Crystal record: In2AlPSb2 (Imm2)

In2AlPSb2 was built from In2AlAsSb2 (Imm2; itself made from InSb by substitution) by replacing As by P.

How was it computed?
The geometry is from PBEsol (VASP, 520 eV cutoff) under symmetry constraints. Single-point runs followed with r2SCAN+rVV10 (VASP). Values from the machine-learned potential PET-OMAD-S follow a separate relaxation.

Computing times, on virtual CPUs of a shared server
Method | k-points | One run
PBEsol (VASP) | 8×8×8 | 3.9 min on 1 CPU
r2SCAN+rVV10 (VASP) | 8×8×8 | 6.5 min on 2 CPUs
PET-OMAD-S | n/a | under 1 s on 1 CPU
One run is the wall time to compute the 6-atom cell from scratch, at fixed geometry with those k-points, plus any analysis of its bands, orbitals and charges, which differs between methods.

The formation energy's elemental references include orthorhombic P.

Where are the atoms?
{"space_group": "Imm2 (No. 44)", "abc_angstrom": [4.339, 4.388, 18.496], "angles": [90, 90, 90], "sites": [["Al", "2a", 0, 0, 0.6782], ["P", "2b", 0, 0.5, 0.2418], ["In", "2a", 0, 0, 0.0034], ["In", "2a", 0, 0, 0.3179], ["Sb", "2b", 0.5, 0, 0.4116], ["Sb", "2b", 0.5, 0, 0.0972]]}

Al has 2 P at 2.47 and 2 Sb at 2.66 Å.

What does the calculation predict?
Band gap (eV): PBEsol gives 0.07, r2SCAN+rVV10 gives 0.47
Formation energy (eV/atom): PBEsol gives −0.119, PET-OMAD-S gives −0.123
Volume per atom (Å³): PBEsol gives 29.35, PET-OMAD-S gives 29.28
Bulk modulus (GPa): PET-OMAD-S gives 51
Harmonic-mean electron mass (m_e): r2SCAN+rVV10 gives 0.069
Harmonic-mean hole mass (m_e): r2SCAN+rVV10 gives 0.11

The PBEsol gap is so narrow that the bands may be crossed or inverted.

What is known of its stability?
At 0 K, PET-OMAD-S finds no imaginary vibration in a supercell of 24 atoms.